Relaxed structures: In3GaBr3

In In3GaBr3, one Ga atom in 4 was replaced by Al, Ge or Sn. All runs used one cell of 28 atoms, in which the atoms and the lattice relaxed.

In3GaBr3 (Pm-3m), relaxed in r2SCAN (VASP):
{"group": "Pm-3m", "cell": {"a": 5.923}, "sites": [["Br", "3d", 0, 0, 0.5], ["Ga", "1b", 0.5, 0.5, 0.5], ["In", "3c", 0, 0.5, 0.5]]}

In3GaBr3 (Pm-3m), relaxed in PBE (Quantum ESPRESSO):
{"group": "Pm-3m", "cell": {"a": 6.012}, "sites": [["Br", "3d", 0, 0, 0.5], ["Ga", "1b", 0.5, 0.5, 0.5], ["In", "3c", 0, 0.5, 0.5]]}

In3GaBr3 (Pm-3m), relaxed in LDA (CP2K):
{"group": "Pm-3m", "cell": {"a": 5.799}, "sites": [["Br", "3d", 0, 0, 0.5], ["Ga", "1b", 0.5, 0.5, 0.5], ["In", "3c", 0, 0.5, 0.5]]}

Al substituting for Ga in In3GaBr3 (Pm-3m), 1 in 4, relaxed in r2SCAN (VASP):
{"group": "Im-3m", "cell": {"a": 11.853}, "sites": [["Al", "2a", 0, 0, 0], ["Br", "24h", 0, 0.2506, 0.2506], ["Ga", "6b", 0, 0, 0.5], ["In", "12d", 0, 0.25, 0.5], ["In", "12e", 0, 0, 0.2509]]}

Al substituting for Ga in In3GaBr3 (Pm-3m), 1 in 4, relaxed in PBE (Quantum ESPRESSO):
{"group": "Im-3m", "cell": {"a": 12.034}, "sites": [["Al", "2a", 0, 0, 0], ["Br", "24h", 0, 0.2504, 0.2504], ["Ga", "6b", 0, 0, 0.5], ["In", "12d", 0, 0.25, 0.5], ["In", "12e", 0, 0, 0.2489]]}

Al substituting for Ga in In3GaBr3 (Pm-3m), 1 in 4, relaxed in LDA (CP2K):
{"group": "Im-3m", "cell": {"a": 11.604}, "sites": [["Al", "2a", 0, 0, 0], ["Br", "24h", 0, 0.2505, 0.2505], ["Ga", "6b", 0, 0, 0.5], ["In", "12d", 0, 0.25, 0.5], ["In", "12e", 0, 0, 0.2515]]}

Ge substituting for Ga in In3GaBr3 (Pm-3m), 1 in 4, relaxed in r2SCAN (VASP):
{"group": "Im-3m", "cell": {"a": 11.816}, "sites": [["Br", "24h", 0, 0.2487, 0.2487], ["Ga", "6b", 0, 0, 0.5], ["Ge", "2a", 0, 0, 0], ["In", "12d", 0, 0.25, 0.5], ["In", "12e", 0, 0, 0.2498]]}

Ge substituting for Ga in In3GaBr3 (Pm-3m), 1 in 4, relaxed in PBE (Quantum ESPRESSO):
{"group": "Im-3m", "cell": {"a": 11.978}, "sites": [["Br", "24h", 0, 0.2492, 0.2492], ["Ga", "6b", 0, 0, 0.5], ["Ge", "2a", 0, 0, 0], ["In", "12d", 0, 0.25, 0.5], ["In", "12e", 0, 0, 0.2483]]}

Ge substituting for Ga in In3GaBr3 (Pm-3m), 1 in 4, relaxed in LDA (CP2K):
{"group": "Im-3m", "cell": {"a": 11.577}, "sites": [["Br", "24h", 0, 0.249, 0.249], ["Ga", "6b", 0, 0, 0.5], ["Ge", "2a", 0, 0, 0], ["In", "12d", 0, 0.25, 0.5], ["In", "12e", 0, 0, 0.2504]]}

Sn substituting for Ga in In3GaBr3 (Pm-3m), 1 in 4, relaxed in r2SCAN (VASP):
{"group": "Im-3m", "cell": {"a": 11.876}, "sites": [["Br", "24h", 0, 0.2493, 0.2493], ["Ga", "6b", 0, 0, 0.5], ["In", "12d", 0, 0.25, 0.5], ["In", "12e", 0, 0, 0.2582], ["Sn", "2a", 0, 0, 0]]}

Sn substituting for Ga in In3GaBr3 (Pm-3m), 1 in 4, relaxed in PBE (Quantum ESPRESSO):
{"group": "Im-3m", "cell": {"a": 12.038}, "sites": [["Br", "24h", 0, 0.2496, 0.2496], ["Ga", "6b", 0, 0, 0.5], ["In", "12d", 0, 0.25, 0.5], ["In", "12e", 0, 0, 0.2569], ["Sn", "2a", 0, 0, 0]]}

Sn substituting for Ga in In3GaBr3 (Pm-3m), 1 in 4, relaxed in LDA (CP2K):
{"group": "Im-3m", "cell": {"a": 11.629}, "sites": [["Br", "24h", 0, 0.2495, 0.2495], ["Ga", "6b", 0, 0, 0.5], ["In", "12d", 0, 0.25, 0.5], ["In", "12e", 0, 0, 0.2581], ["Sn", "2a", 0, 0, 0]]}
